Computed properties of Sb4Se3TeS2 (Cm)

This crystal was built from Sb4Se3Te3 (C2/m; itself made from Sb2Te3 by substitution) by replacing 66.7% of the Te by S in an ordered pattern.

We optimised the atoms and lattice with plane-wave PBE+D3(BJ) in VASP, keeping the symmetry. We then ran the hybrid HSE06 (VASP) on the result. For comparison we relaxed it with the machine-learned potential PET-MAD-S 1.6+D3(BJ).

Computing times, on virtual CPUs of a shared server
Method | k-points | One run
PBE+D3(BJ) (VASP) | 6×3×6 | 4.3 min on 1 CPU
r2SCAN+D4 (VASP) | 6×3×6 | 5.9 min on 1 CPU
HSE06 (VASP) | 3×2×3 | 2.7 min on 4 CPUs
PET-MAD-S 1.6+D3(BJ) | n/a | under 1 s on 1 CPU
One run is the wall time to compute the 10-atom cell from scratch, at fixed geometry with those k-points, plus any analysis of its bands, orbitals and charges, which differs between methods.

Spin-orbit coupling is left out of the properties listed below, though the crystal holds Te. The formation energy's elemental references include the S8 molecule.

Property | PBE+D3(BJ) | HSE06 | PET-MAD-S 1.6+D3(BJ)
Band gap (eV) | 0.30 | 0.40 | n/a
Formation energy (eV/atom) | −0.273 | n/a | −0.273
Volume per atom (Å³) | 26.18 | n/a | 27.21
Bulk modulus (GPa) | n/a | n/a | 28

In PBE+D3(BJ) the gap is direct.

At 0 K, PET-MAD-S 1.6+D3(BJ) finds it unstable, with imaginary vibration in a supercell of 80 atoms (down to 58i cm⁻¹). Its PBE+D3(BJ) energy of mixing from Sb4Se3Te3 and Sb4Se3S3 in the P-1 structure is −14 meV/atom.

The crystal is monoclinic (Cm). Its primitive cell in extended XYZ format, in Å:
10
Lattice="0 4.0166 0 0.8528 0 -6.8907 -9.4718 -2.0083 0.1152" pbc="T T T"
Se -5.565 2.008 -4.07
Se -0.029 0 -0.01
Se -3.133 0 -2.724
Sb -1.201 0 -4.795
Sb -7.018 0 -5.357
Sb -1.729 2.008 -1.372
Sb -7.442 2.008 -2.028
S -2.447 2.008 -6.122
S 0.332 2.008 -3.464
Te -5.818 0 -0.607